Relaxed structures from a DFT study of interstitial Fe in In2O3 (Ia-3)

They can include metastable forms, forms that only their symmetry keeps from distorting, and reference structures, such as a clean host or a free molecule. Many lattices were held, and may come from another functional.

A supercell with the defect (1 Fe, 32 In and 48 O atoms, charge +2, net moment 4 μB), relaxed in r2SCAN:
81
Lattice="0 0 -10.1756 0 10.1756 0 10.1756 0 0" pbc="T T T"
In 5.106 0.006 -10.166
In 0.01 5.105 -10.169
In 5.09 5.096 -10.169
In 7.559 7.19 -10.153
In 2.585 7.973 -10.151
Fe 0.892 0.892 -9.284
O 3.63 1.342 -9.202
O 6.514 3.752 -9.201
O 1.416 6.477 -9.182
O 8.658 8.752 -9.15
O 6.477 0.994 -8.76
O 9.284 1.416 -8.826
O 0.975 3.629 -8.834
O 6.033 6.494 -8.812
O 4.133 8.759 -8.809
O 1.35 9.284 -8.76
O 3.756 4.137 -8.736
O 8.831 6.035 -8.74
In 5.097 2.557 -7.966
In 10.159 7.61 -7.938
In 7.974 0.025 -7.591
In 2.21 5.097 -7.619
In 7.277 5.087 -7.612
In 2.987 10.15 -7.542
In 5.106 7.621 -7.266
In 10.15 2.634 -7.189
O 1.342 0.974 -6.546
O 8.819 4.15 -6.481
O 3.75 6.061 -6.51
O 6.44 9.214 -6.507
O 4.137 1.439 -6.42
O 6.061 3.666 -6.426
O 0.975 6.514 -6.423
O 9.21 8.772 -6.426
O 8.759 1.367 -6.043
O 1.44 3.756 -6.039
O 6.521 6.437 -6.05
O 3.695 8.819 -6.026
In 0.006 0.01 -5.07
In 5.096 0.006 -5.086
In 2.557 2.21 -5.079
In 7.622 2.91 -5.07
In 0.007 5.089 -5.08
In 5.094 5.093 -5.083
In 2.564 7.277 -5.089
In 7.631 7.977 -5.083
O 6.494 1.364 -4.143
O 3.666 3.749 -4.115
O 8.742 6.422 -4.13
O 1.436 8.831 -4.141
O 6.046 8.741 -3.753
O 3.753 0.975 -3.662
O 0.994 1.416 -3.699
O 9.214 3.668 -3.736
O 6.438 4.126 -3.655
O 1.364 6.033 -3.682
O 4.126 6.521 -3.738
O 8.845 9.208 -3.606
In 0.023 7.558 -2.986
In 5.087 2.564 -2.899
In 7.19 0.023 -2.617
In 2.91 5.106 -2.554
In 2.238 10.159 -2.565
In 7.977 5.093 -2.545
In 0.025 2.585 -2.202
In 5.093 7.631 -2.199
O 8.752 1.026 -1.518
O 4.15 3.695 -1.357
O 1.367 4.133 -1.417
O 6.423 6.046 -1.434
O 1.027 8.657 -1.424
O 3.75 9.21 -1.404
O 6.035 1.436 -1.345
O 9.208 6.57 -1.331
O 8.772 3.75 -0.966
O 3.669 6.439 -0.962
O 6.57 8.845 -0.968
O 1.416 1.349 -0.892
In 9.619 9.619 -0.557
In 7.611 2.238 -0.017
In 2.634 2.986 -0.026

A supercell with the defect (1 Fe, 64 In and 96 O atoms, charge +2, net moment 4 μB), relaxed in r2SCAN:
161
Lattice="-10.1756 -10.1756 0 -10.1756 0 -10.1756 0 -10.1756 -10.1756" pbc="T T T"
Fe -19.447 -19.448 -19.446
O -11.699 -11.605 -19.337
O -14.321 -13.866 -18.989
O -16.598 -16.23 -18.917
In -13.066 -15.282 -17.788
In -12.381 -10.161 -17.775
In -15.263 -12.716 -17.455
In -10.216 -7.545 -17.369
O -8.845 -9.208 -16.76
O -16.601 -14.297 -16.692
O -13.913 -11.145 -16.685
O -16.23 -18.917 -16.598
O -14.297 -16.691 -16.601
O -11.139 -11.582 -16.627
O -18.917 -16.598 -16.23
O -13.833 -13.915 -16.234
O -11.603 -8.81 -16.236
In -15.263 -20.349 -15.263
In -12.716 -17.455 -15.263
In -15.257 -15.257 -15.257
In -10.176 -15.264 -15.258
In -17.788 -13.067 -15.282
In -12.721 -12.376 -15.253
In -15.258 -10.176 -15.264
In -10.167 -10.174 -15.263
In -7.629 -7.97 -15.259
O -13.866 -18.988 -14.321
O -16.691 -16.601 -14.297
O -11.597 -13.913 -14.292
O -8.745 -11.515 -14.298
O -13.832 -8.836 -14.291
O -11.144 -16.685 -13.913
O -18.988 -14.321 -13.866
O -16.234 -13.833 -13.915
O -14.292 -11.597 -13.913
O -9.2 -8.743 -13.941
O -11.143 -6.516 -13.923
O -13.915 -16.234 -13.833
O -8.836 -14.291 -13.832
O -11.516 -11.14 -13.847
O -6.434 -9.205 -13.84
In -15.282 -17.788 -13.067
In -10.175 -12.714 -13.058
In -2.991 -10.16 -12.799
In -17.455 -15.263 -12.716
In -12.376 -15.253 -12.722
In -13.058 -10.175 -12.714
In -7.968 -10.177 -12.717
In -12.378 -5.096 -12.723
In -10.161 -17.774 -12.381
In -15.253 -12.721 -12.376
In -5.096 -12.723 -12.379
In -10.17 -7.628 -12.378
O -11.606 -19.337 -11.7
O -8.81 -16.236 -11.603
O -13.913 -14.292 -11.597
O -19.337 -11.699 -11.605
O -6.411 -11.151 -11.604
O -16.626 -11.139 -11.582
O -11.517 -9.195 -11.599
O -8.834 -6.043 -11.6
O -11.14 -13.847 -11.517
O -9.195 -11.598 -11.517
O -14.298 -8.745 -11.515
O -4.141 -8.747 -11.528
O -6.062 -6.506 -11.516
O -11.153 -3.602 -11.513
O -3.602 -11.513 -11.153
O -8.745 -8.826 -11.153
O -11.603 -6.411 -11.151
O -11.582 -16.626 -11.139
O -16.685 -13.913 -11.145
O -6.516 -13.923 -11.143
O -13.847 -11.516 -11.14
In -7.545 -17.369 -10.216
In -15.264 -15.258 -10.176
In -10.174 -15.263 -10.167
In -12.714 -13.058 -10.175
In -17.774 -12.381 -10.161
In -7.628 -12.378 -10.17
In -15.263 -10.167 -10.174
In -10.172 -10.172 -10.172
In -5.078 -10.182 -10.173
In -12.717 -7.968 -10.177
In -2.573 -7.949 -10.195
In -7.629 -7.286 -10.173
In -15.263 -5.087 -10.174
In -10.172 -5.078 -10.182
In -12.798 -2.99 -10.16
O -8.743 -13.941 -9.2
O -11.599 -11.517 -9.195
O -16.761 -8.845 -9.208
O -6.494 -8.83 -9.202
O -13.84 -6.433 -9.205
O -3.663 -6.426 -9.203
O -8.768 -3.688 -9.192
O -9.208 -16.76 -8.845
O -14.291 -13.832 -8.836
O -16.236 -11.603 -8.81
O -6.043 -11.6 -8.834
O -3.688 -9.191 -8.769
O -0.896 -8.771 -8.834
O -11.153 -8.745 -8.826
O -9.202 -6.494 -8.83
O -6.433 -6.051 -8.751
O -8.834 -0.896 -8.77
O -11.515 -14.298 -8.745
O -8.826 -11.153 -8.745
O -13.941 -9.2 -8.743
O -11.528 -4.141 -8.747
In -10.177 -12.717 -7.969
In -15.258 -7.629 -7.969
In -5.091 -7.625 -7.973
In -10.195 -2.573 -7.949
In -7.97 -15.259 -7.629
In -12.378 -10.17 -7.628
In -7.286 -10.173 -7.629
In -7.974 -5.091 -7.625
In -2.899 -5.075 -7.636
In -17.369 -10.216 -7.545
In -10.173 -7.629 -7.287
In -5.072 -2.564 -7.279
O -13.922 -11.143 -6.516
O -8.83 -9.202 -6.494
O -11.516 -6.062 -6.506
O -1.366 -6.024 -6.49
O -6.436 -4.115 -6.512
O -9.205 -13.84 -6.434
O -11.151 -11.604 -6.411
O -6.051 -8.751 -6.433
O -4.115 -6.512 -6.436
O -9.204 -3.663 -6.426
O -6.506 -11.516 -6.062
O -8.751 -6.433 -6.051
O -3.662 -3.747 -6.054
O -11.6 -8.834 -6.044
O -6.49 -1.367 -6.024
In -10.173 -15.263 -5.088
In -12.722 -12.378 -5.096
In -10.182 -10.172 -5.078
In -7.625 -7.974 -5.091
In -2.564 -7.279 -5.072
In -5.092 -5.092 -5.092
In -7.636 -2.899 -5.075
O -8.747 -11.527 -4.141
O -6.512 -6.436 -4.115
O -1.443 -3.762 -4.132
O -4.132 -1.443 -3.762
O -6.426 -9.204 -3.663
O -9.192 -8.768 -3.688
O -3.747 -6.054 -3.662
O -6.055 -3.663 -3.747
O -11.513 -11.153 -3.602
In -10.16 -12.798 -2.99
In -5.075 -7.636 -2.899
In -7.949 -10.195 -2.573
In -7.279 -5.072 -2.564
O -6.024 -6.491 -1.367
O -3.762 -4.132 -1.443
O -8.771 -8.834 -0.896
In -0.544 -0.544 -0.545

A supercell with the defect (1 Fe, 32 In and 48 O atoms, charge +2, net moment 4 μB), relaxed in HSE06:
81
Lattice="0 0 -10.1514 0 10.1514 0 10.1514 0 0" pbc="T T T"
In 2.553 7.946 -10.143
O 3.513 1.321 -9.177
O 6.486 3.73 -9.181
O 1.411 6.414 -9.167
O 8.665 8.743 -9.163
Fe 1.111 1.111 -9.041
O 9.255 1.378 -8.815
O 0.974 3.514 -8.831
O 6.043 6.487 -8.809
O 4.114 8.716 -8.789
O 1.337 9.255 -8.774
O 6.414 0.985 -8.74
O 3.739 4.114 -8.748
O 8.814 6.008 -8.732
In 5.059 2.543 -7.952
In 10.133 7.582 -7.941
In 7.946 0.008 -7.599
In 2.2 5.059 -7.609
In 7.245 5.075 -7.612
In 3.002 10.046 -7.498
In 5.102 7.582 -7.255
In 10.046 2.653 -7.15
O 1.321 0.974 -6.637
O 3.732 6.031 -6.505
O 6.42 9.184 -6.499
O 4.114 1.404 -6.413
O 6.031 3.647 -6.42
O 8.765 4.162 -6.448
O 0.971 6.486 -6.422
O 9.184 8.744 -6.437
O 8.716 1.363 -6.037
O 1.404 3.739 -6.038
O 6.499 6.413 -6.044
O 3.704 8.765 -5.99
In 10.148 -0.001 -5.091
In 2.543 2.2 -5.092
In 5.075 5.075 -5.077
In 10.146 5.094 -5.055
In 2.54 7.245 -5.076
In 7.611 7.955 -5.081
In 5.097 10.146 -5.058
In 7.582 2.897 -5.05
O 6.487 1.342 -4.109
O 3.647 3.732 -4.12
O 8.713 6.413 -4.113
O 1.42 8.813 -4.143
O 3.73 0.971 -3.666
O 0.985 1.411 -3.738
O 9.184 3.652 -3.731
O 6.413 4.108 -3.653
O 1.343 6.043 -3.665
O 4.108 6.499 -3.738
O 6.038 8.713 -3.739
O 8.809 9.186 -3.65
In 5.075 2.54 -2.907
In 10.14 7.575 -2.949
In 2.897 5.102 -2.57
In 2.211 10.133 -2.57
In 7.203 10.14 -2.576
In 7.956 5.07 -2.541
In 0.009 2.552 -2.206
In 5.07 7.611 -2.196
O 8.743 0.988 -1.487
O 4.162 3.704 -1.387
O 1.363 4.114 -1.436
O 6.413 6.038 -1.439
O 0.989 8.664 -1.409
O 3.715 9.183 -1.407
O 6.008 1.42 -1.338
O 9.186 6.501 -1.343
O 8.744 3.715 -0.968
O 3.653 6.42 -0.967
O 6.501 8.808 -0.965
O 1.378 1.337 -0.897
In 9.809 9.809 -0.343
In 2.653 3.002 -0.106
In 7.582 2.211 -0.018
In -0.001 5.061 -0.004
In 5.094 5.097 -0.005
In 7.575 7.203 -0.012
In 5.061 10.148 -0.001

A supercell with the defect (1 Fe, 32 In and 48 O atoms, charge +2, net moment 4 μB), relaxed in PBEsol:
81
Lattice="0 0 -10.1698 0 10.1698 0 10.1698 0 0" pbc="T T T"
In 5.1 0.001 -10.165
In 5.082 5.089 -10.168
In 7.551 7.183 -10.156
In 2.579 7.968 -10.151
Fe 0.895 0.895 -9.276
O 3.639 1.341 -9.201
O 6.506 3.746 -9.199
O 1.408 6.479 -9.178
O 8.645 8.743 -9.147
O 6.479 0.992 -8.762
O 9.289 1.404 -8.835
O 0.969 3.639 -8.829
O 6.026 6.486 -8.812
O 4.118 8.754 -8.807
O 1.335 9.289 -8.766
O 3.751 4.132 -8.732
O 8.82 6.029 -8.743
In 5.094 2.553 -7.967
In 10.144 7.601 -7.94
In 7.968 0.019 -7.591
In 2.203 5.094 -7.617
In 7.268 5.081 -7.613
In 2.98 10.15 -7.544
In 5.096 7.614 -7.266
In 10.15 2.626 -7.19
O 1.341 0.969 -6.531
O 8.812 4.14 -6.483
O 3.743 6.056 -6.507
O 6.43 9.203 -6.508
O 4.132 1.438 -6.419
O 6.056 3.663 -6.427
O 0.971 6.506 -6.424
O 9.198 8.764 -6.43
O 8.754 1.363 -6.052
O 6.511 6.43 -6.053
O 1.438 3.751 -6.038
O 3.687 8.812 -6.03
In 0.001 0.005 -5.07
In 5.089 0.002 -5.088
In 2.553 2.203 -5.076
In 7.615 2.904 -5.074
In 0.002 5.082 -5.081
In 5.087 5.087 -5.083
In 2.557 7.268 -5.089
In 7.621 7.969 -5.086
O 6.486 1.358 -4.144
O 3.663 3.743 -4.114
O 8.731 6.414 -4.132
O 1.427 8.82 -4.141
O 6.038 8.731 -3.756
O 3.747 0.971 -3.664
O 0.992 1.408 -3.692
O 9.203 3.662 -3.74
O 6.43 4.117 -3.659
O 1.358 6.026 -3.684
O 4.117 6.511 -3.74
O 8.832 9.197 -3.618
In 0.014 7.551 -2.987
In 5.081 2.557 -2.902
In 7.183 0.014 -2.619
In 2.904 5.096 -2.556
In 2.23 10.144 -2.569
In 7.97 5.084 -2.549
In 0.019 2.579 -2.202
In 5.084 7.621 -2.2
O 8.743 1.023 -1.525
O 4.14 3.687 -1.358
O 1.363 4.118 -1.416
O 6.414 6.038 -1.439
O 1.023 8.645 -1.427
O 3.74 9.198 -1.406
O 6.03 1.427 -1.35
O 9.197 6.552 -1.338
O 8.764 3.74 -0.972
O 3.662 6.43 -0.967
O 6.552 8.832 -0.973
O 1.404 1.335 -0.881
In 9.625 9.625 -0.545
In 7.601 2.23 -0.026
In 2.626 2.98 -0.02
In 0.005 5.1 0.001
